Crystal record: NaYZn2Ga2 (P-3m1)

This crystal was modelled from SrYZn2Ga2 (P-3m1) by replacing Sr by Na.

How was it computed?
We optimised the atoms and lattice with plane-wave r2SCAN in VASP, keeping the symmetry. For comparison we relaxed it with PBEsol (VASP) and the machine-learned potential SevenNet-l3i5.

Computing times, on virtual CPUs of a shared AMD EPYC server
Method | k-points | One run
r2SCAN (VASP) | 10×10×5 | not given
r2SCAN (GPAW) | 10×10×5 | 4.8 min on 8 CPUs
PBEsol (VASP) | 10×10×5 | not given
MS1 (VASP) | 10×10×5 | not given
SevenNet-l3i5 | n/a | under 1 s on 1 CPU
One run is the wall time to compute the 6-atom cell from scratch, at fixed geometry with those k-points, plus any analysis of its bands, orbitals and charges, which differs between methods.

The density of states is a broadened average over interpolated bands, and can be 20% or more from the value at the Fermi level itself.

Where are the atoms?
The crystal is trigonal (P-3m1). Its primitive cell in POSCAR format:
NaYZn2Ga2
1.0
4.4502 0 0
-2.2251 3.854 0
0 0 7.1272
Zn Ga Na Y
2 2 1 1
Direct
0.3333 0.6667 0.2787
0.6667 0.3333 0.7213
0.3333 0.6667 0.7194
0.6667 0.3333 0.2806
0 0 0
0 0 0.5

What does the calculation predict?
Property | Method and value
Formation energy (eV/atom) | r2SCAN gives −0.389, PBEsol gives −0.338, SevenNet-l3i5 gives −0.331
Volume per atom (Å³) | r2SCAN gives 20.37, PBEsol gives 19.85, SevenNet-l3i5 gives 21.50
Bulk modulus (GPa) | SevenNet-l3i5 gives 33
Density of states at E_F (states/eV per atom) | r2SCAN gives 0.27, PBEsol gives 0.28

It has no band gap in r2SCAN.

What is known of its stability?
At 0 K, SevenNet-l3i5 finds no imaginary vibration in a supercell of 24 atoms.